Computed properties of Ca2YLuCo4Ge4 (C2/m)

This crystal was derived from CaYCu2Ge2 (P-3m1) by replacing Cu by Co, then replacing 50% of the Y by Lu in an ordered pattern.

How was it computed?
The geometry is from PBEsol (420 eV cutoff) under symmetry constraints. Values from the hybrid HSE06 and the machine-learned potential PET-OMat-S follow a separate relaxation.

Computing times, on virtual CPUs of a shared AMD EPYC server
Method | k-points | One run
PBEsol | 7×7×7 | 2.5 min on 1 CPU
r2SCAN | 7×7×7 | 92 s on 2 CPUs
HSE06 | 7×7×7 | 2 min on 16 CPUs
PET-OMat-S | n/a | under 1 s on 1 CPU
One run is the wall time to compute the 12-atom cell from scratch, at fixed geometry with those k-points, plus any analysis of its bands, orbitals and charges, which differs between methods.

A machine-learned potential finds that this structure, once disturbed, distorts and gains at least 73 meV per atom. PBEsol: This metal's shear constants change too much with the k-mesh or smearing to give. The properties listed below are for a state with no moment on Co. HSE06 tends to make a metal's bands too wide and its moments too large, so a GGA is often nearer to measurement. The density of states is a broadened average over interpolated bands, and can be 20% or more from the value at the Fermi level itself.

What does the calculation predict?
Property | PBEsol | HSE06 | PET-OMat-S
Formation energy (eV/atom) | −0.486 | −0.197 | −0.450
Volume per atom (Å³) | 17.81 | 18.35 | 18.62
Bulk modulus (GPa) | 87 | n/a | 73
Density of states within 0.4 eV of E_F (states/eV per atom) | 0.78 | 0.56 | n/a

It has no band gap in PBEsol. It has none in HSE06 either.

What is known of its stability?
At 0 K, PBEsol finds no imaginary vibration at the zone centre.

Where are the atoms?
The crystal is monoclinic (C2/m). Its primitive cell in POSCAR format:
Ca2YLuCo4Ge4
1.0
-4.106 0 0
0 7.1194 -0.0006
2.053 3.5605 -7.3132
Ca Co Ge Lu Y
2 4 4 1 1
Direct
0.9998 0.0021 0.9995
0.5002 0.4979 0.0005
0.3532 0.9807 0.7065
0.8553 0.4772 0.7106
0.1468 0.5193 0.2935
0.6447 0.0228 0.2894
0.1367 0.1984 0.2733
0.6341 0.6968 0.2682
0.3633 0.3016 0.7267
0.8659 0.8032 0.7318
0.75 0.25 0.5
0.25 0.75 0.5